Relaxed structures: WRh2Co

Films of WRh2Co were cut with (010) or (100) faces. Each has the bulk's composition, and bare surfaces. Indices refer to the conventional cell of the ordered crystal (Ama2). On the hexagonal axes of the simpler crystal in which Co and Rh aren't told apart, (010) is of the type {10-10} and (100) is of the type {0001}. The in-plane lattice was held at the bulk's, and all atoms relaxed.

The (010) surface of WRh2Co (Ama2), 9.2 Å film, spin-polarized, relaxed in PBEsol:
16
Lattice="5.3323 0 0 0 4.251 0 0 0 20.6576" pbc="T T F"
Rh 0.164 3.188 6.551
W 2.599 3.188 6.707
Rh 4.038 1.063 7.183
Co 1.371 1.063 7.342
Co 1.377 3.188 8.799
Rh 4.083 3.188 8.784
W 2.688 1.063 9.439
Rh 0.077 1.063 9.584
Rh 2.743 3.188 11.073
W 0.021 3.188 11.218
Rh 1.417 1.063 11.873
Co 4.043 1.063 11.859
Co 4.037 3.188 13.315
Rh 1.372 3.188 13.474
W 5.265 1.063 13.95
Rh 2.83 1.063 14.107

The (100) surface of WRh2Co (Ama2), 8.5 Å film, spin-polarized, relaxed in PBEsol:
16
Lattice="5.3308 0.0001 0 -2.6639 4.6174 0 0 0 19.3767" pbc="T T F"
Rh 1.336 0.772 6.462
Rh 0.004 3.146 6.506
W 4.026 0.733 6.643
Co 2.692 3.166 6.595
Rh 0.051 1.592 8.619
Rh 2.695 1.627 8.634
W -1.343 3.892 8.562
Co 1.399 3.892 8.605
Rh 0.063 3.147 10.743
Rh 1.353 0.84 10.758
W 4.042 0.782 10.814
Co 2.672 3.156 10.771
W -1.377 3.854 12.734
Co 1.397 3.914 12.782
Rh 0.001 1.543 12.915
Rh 2.724 1.575 12.871
